Crystal record: FeTeO4F (C2/c)

The starting structure is that of FeSO4F (C2/c), with S replaced by Te. Relaxed with PBEsol (GPAW) in place of PBEsol (our DFT code), this cell has proportions that differ by 3%, so its geometry is uncertain.

Structure relaxed by PBEsol in our DFT code. Also run on that structure: the hybrid PBE0 (our DFT code). Relaxed separately: the machine-learned potential SevenNet-0.

Computing times, on virtual CPUs of a shared Intel Xeon (Granite Rapids) server
Method | k-points | One run
PBEsol (our DFT code) | 5×5×4 | 1.8 min on 2 CPUs
r2SCAN (our DFT code) | 5×5×4 | 83 s on 4 CPUs
PBE0 (our DFT code) | 3×3×2 | 2.6 min on 4 CPUs
SevenNet-0 | n/a | under 1 s on 1 CPU
One run is the wall time to compute the 14-atom cell from scratch, at fixed geometry with those k-points, plus any analysis of its bands, orbitals and charges, which differs between methods.

The PBE0 k-mesh misses a band edge, which was reached by a step of 0.21 eV along the PBEsol bands. Spin-orbit coupling is left out of the properties listed below, though the crystal holds Te. Bulk FeTeO4F was computed with parallel spins. At its relaxed geometry under PBEsol, the lower of two antiparallel starts ends about 135 meV per magnetic atom lower, so the moment, gap and stability given are not the ground state's.

{"space_group": "C2/c (No. 15)", "abc_angstrom": [7.872, 7.569, 7.721], "angles": [90, 120.31, 90], "sites": [["O", "8f", 0.0307, 0.2468, 0.4632], ["O", "8f", 0.2872, 0.4662, 0.1597], ["F", "4e", 0, 0.5554, 0.25], ["Fe", "4b", 0, 0.5, 0], ["Te", "4e", 0, 0.1128, 0.25]]}

Property | PBEsol | PBE0 | SevenNet-0
Band gap (eV) | 0.00 | 3.80 | n/a
Formation energy (eV/atom) | −1.066 | n/a | n/a
Spin moment per atom (μB) | 0.71 | 0.71 | n/a
Volume per atom (Å³) | 14.18 | n/a | 14.87
Bulk modulus (GPa) | 42 | n/a | 44
Shear modulus (GPa) | 27 | n/a | 26

It has no band gap in PBEsol. In GPAW, PBEsol gives a band gap of 0.11 eV. LDA in the program GPAW has no result, as it didn't converge within the allowed steps.

At 0 K, PBEsol finds no imaginary vibration at the zone centre.